Relaxed structures: KCuH3

Biaxial strain was applied to KCuH3 in the (001) plane. Positive strain is tensile. Indices refer to the conventional cell of the ordered crystal (I4/mcm). The atoms and the rest of the lattice relaxed, so that the only stress is the imposed one.

KCuH3 (I4/mcm), relaxed in PBE (VASP):
{"group": "I4/mcm", "cell": {"a": 5.891, "c": 7.022}, "sites": [["Cu", "4d", 0, 0.5, 0], ["H", "4b", 0, 0.5, 0.25], ["H", "8h", 0.1887, 0.3113, 0], ["K", "4a", 0, 0, 0.25]]}

KCuH3 (I4/mcm), relaxed in PBEsol (GPAW):
{"group": "I4/mcm", "cell": {"a": 5.638, "c": 6.959}, "sites": [["Cu", "4d", 0, 0.5, 0], ["H", "4b", 0, 0.5, 0.25], ["H", "8h", 0.1983, 0.3017, 0], ["K", "4a", 0, 0, 0.25]]}

KCuH3 (I4/mcm), relaxed in PBE+D3(BJ) (CP2K):
{"group": "I4/mcm", "cell": {"a": 5.657, "c": 6.942}, "sites": [["Cu", "4d", 0, 0.5, 0], ["H", "4b", 0, 0.5, 0.25], ["H", "8h", 0.1966, 0.3034, 0], ["K", "4a", 0, 0, 0.25]]}

KCuH3 (I4/mcm), -1.5% biaxial strain in the (001) plane, relaxed in PBE (VASP):
{"group": "I4/mcm", "cell": {"a": 5.803, "c": 7.053}, "sites": [["Cu", "4d", 0, 0.5, 0], ["H", "4b", 0, 0.5, 0.25], ["H", "8h", 0.1917, 0.3083, 0], ["K", "4a", 0, 0, 0.25]]}

KCuH3 (I4/mcm), +1.5% biaxial strain in the (001) plane, relaxed in PBE (VASP):
{"group": "I4/mcm", "cell": {"a": 5.98, "c": 6.995}, "sites": [["Cu", "4d", 0, 0.5, 0], ["H", "4b", 0, 0.5, 0.25], ["H", "8h", 0.1859, 0.3141, 0], ["K", "4a", 0, 0, 0.25]]}

KCuH3 (I4/mcm), +3% biaxial strain in the (001) plane, relaxed in PBE (VASP):
{"group": "I4/mcm", "cell": {"a": 6.068, "c": 6.972}, "sites": [["Cu", "4d", 0, 0.5, 0], ["H", "4b", 0, 0.5, 0.25], ["H", "8h", 0.1832, 0.3168, 0], ["K", "4a", 0, 0, 0.25]]}

KCuH3 (I4/mcm), +3% biaxial strain in the (001) plane, relaxed in PBEsol (GPAW):
{"group": "I4/mcm", "cell": {"a": 5.808, "c": 6.893}, "sites": [["Cu", "4d", 0, 0.5, 0], ["H", "4b", 0, 0.5, 0.25], ["H", "8h", 0.192, 0.308, 0], ["K", "4a", 0, 0, 0.25]]}

KCuH3 (I4/mcm), +3% biaxial strain in the (001) plane, relaxed in r2SCAN (GPAW):
{"group": "I4/mcm", "cell": {"a": 5.957, "c": 6.88}, "sites": [["Cu", "4d", 0, 0.5, 0], ["H", "4b", 0, 0.5, 0.25], ["H", "8h", 0.185, 0.315, 0], ["K", "4a", 0, 0, 0.25]]}

KCuH3 (I4/mcm), +3% biaxial strain in the (001) plane, relaxed in PBE+D3(BJ) (CP2K):
{"group": "I4/mcm", "cell": {"a": 5.827, "c": 6.883}, "sites": [["Cu", "4d", 0, 0.5, 0], ["H", "4b", 0, 0.5, 0.25], ["H", "8h", 0.1904, 0.3096, 0], ["K", "4a", 0, 0, 0.25]]}

KCuH3 (I4/mcm), +3% biaxial strain in the (001) plane, other dimensions held, relaxed in PBE (VASP):
{"group": "I4/mcm", "cell": {"a": 6.068, "c": 7.022}, "sites": [["Cu", "4d", 0, 0.5, 0], ["H", "4b", 0, 0.5, 0.25], ["H", "8h", 0.1831, 0.3169, 0], ["K", "4a", 0, 0, 0.25]]}
